Relaxed structures: Ge2PbC3

In Ge2PbC3, one Ge atom in 8 (site 2 of 2) was replaced by B or Sn. All runs used one cell of 24 atoms, in which the atoms and the lattice relaxed.

Ge2PbC3 (P3m1), relaxed in PBEsol (VASP):
{"group": "P3m1", "cell": {"a": 3.372, "c": 8.689}, "sites": [["C", "1b", "1/3", "2/3", 0.3263], ["C", "1c", "2/3", "1/3", 0.7154], ["C", "1c", "2/3", "1/3", 0.8874], ["Ge", "1a", 0, 0, 0.2557], ["Ge", "1a", 0, 0, 0.9712], ["Pb", "1b", "1/3", "2/3", 0.5939]]}

B substituting for Ge (site 2 of 2) in Ge2PbC3 (P3m1), 1 in 8, relaxed in r2SCAN (VASP):
{"group": "P3m1", "cell": {"a": 6.676, "c": 8.582}, "sites": [["B", "1a", 0, 0, 0.7377], ["C", "1b", "1/3", "2/3", 0.1159], ["C", "1b", "1/3", "2/3", 0.2902], ["C", "1c", "2/3", "1/3", 0.6733], ["C", "3d", 0.1509, 0.3017, 0.6846], ["C", "3d", 0.3285, 0.1642, 0.2807], ["C", "3d", 0.3309, 0.1654, 0.1074], ["Ge", "1a", 0, 0, 0.0034], ["Ge", "3d", 0.5001, 0.0002, 0.0285], ["Ge", "3d", 0.5008, 0.0017, 0.7449], ["Pb", "1c", "2/3", "1/3", 0.4025], ["Pb", "3d", 0.1647, 0.3293, 0.4128]]}

B substituting for Ge (site 2 of 2) in Ge2PbC3 (P3m1), 1 in 8, relaxed in PBEsol (VASP):
{"group": "P3m1", "cell": {"a": 6.642, "c": 8.559}, "sites": [["B", "1a", 0, 0, 0.7364], ["C", "1b", "1/3", "2/3", 0.1166], ["C", "1b", "1/3", "2/3", 0.2906], ["C", "1c", "2/3", "1/3", 0.6731], ["C", "3d", 0.1501, 0.3001, 0.685], ["C", "3d", 0.3282, 0.1641, 0.2803], ["C", "3d", 0.3305, 0.1652, 0.1072], ["Ge", "1a", 0, 0, 0.0024], ["Ge", "3d", 0.0001, 0.5, 0.0285], ["Ge", "3d", 0.5006, 0.0013, 0.7444], ["Pb", "1c", "2/3", "1/3", 0.4031], ["Pb", "3d", 0.1645, 0.3291, 0.4138]]}

Sn substituting for Ge (site 2 of 2) in Ge2PbC3 (P3m1), 1 in 8, relaxed in r2SCAN (VASP):
{"group": "P3m1", "cell": {"a": 6.856, "c": 8.727}, "sites": [["C", "1b", "1/3", "2/3", 0.1091], ["C", "1b", "1/3", "2/3", 0.2831], ["C", "1c", "2/3", "1/3", 0.6729], ["C", "3d", 0.1748, 0.3497, 0.6669], ["C", "3d", 0.3336, 0.1668, 0.116], ["C", "3d", 0.3356, 0.1678, 0.2902], ["Ge", "1a", 0, 0, 0.0418], ["Ge", "3d", 0.0002, 0.5001, 0.0299], ["Ge", "3d", 0.0035, 0.5018, 0.7419], ["Pb", "1c", "2/3", "1/3", 0.4068], ["Pb", "3d", 0.1682, 0.3364, 0.4017], ["Sn", "1a", 0, 0, 0.7465]]}

Sn substituting for Ge (site 2 of 2) in Ge2PbC3 (P3m1), 1 in 8, relaxed in PBEsol (VASP):
{"group": "P3m1", "cell": {"a": 6.814, "c": 8.739}, "sites": [["C", "1b", "1/3", "2/3", 0.1103], ["C", "1b", "1/3", "2/3", 0.2816], ["C", "1c", "2/3", "1/3", 0.6733], ["C", "3d", 0.1749, 0.3498, 0.6672], ["C", "3d", 0.3339, 0.1669, 0.1167], ["C", "3d", 0.3357, 0.1678, 0.2881], ["Ge", "1a", 0, 0, 0.0415], ["Ge", "3d", 0.0001, 0.5001, 0.029], ["Ge", "3d", 0.0031, 0.5015, 0.7418], ["Pb", "1c", "2/3", "1/3", 0.4082], ["Pb", "3d", 0.1681, 0.3361, 0.4033], ["Sn", "1a", 0, 0, 0.747]]}
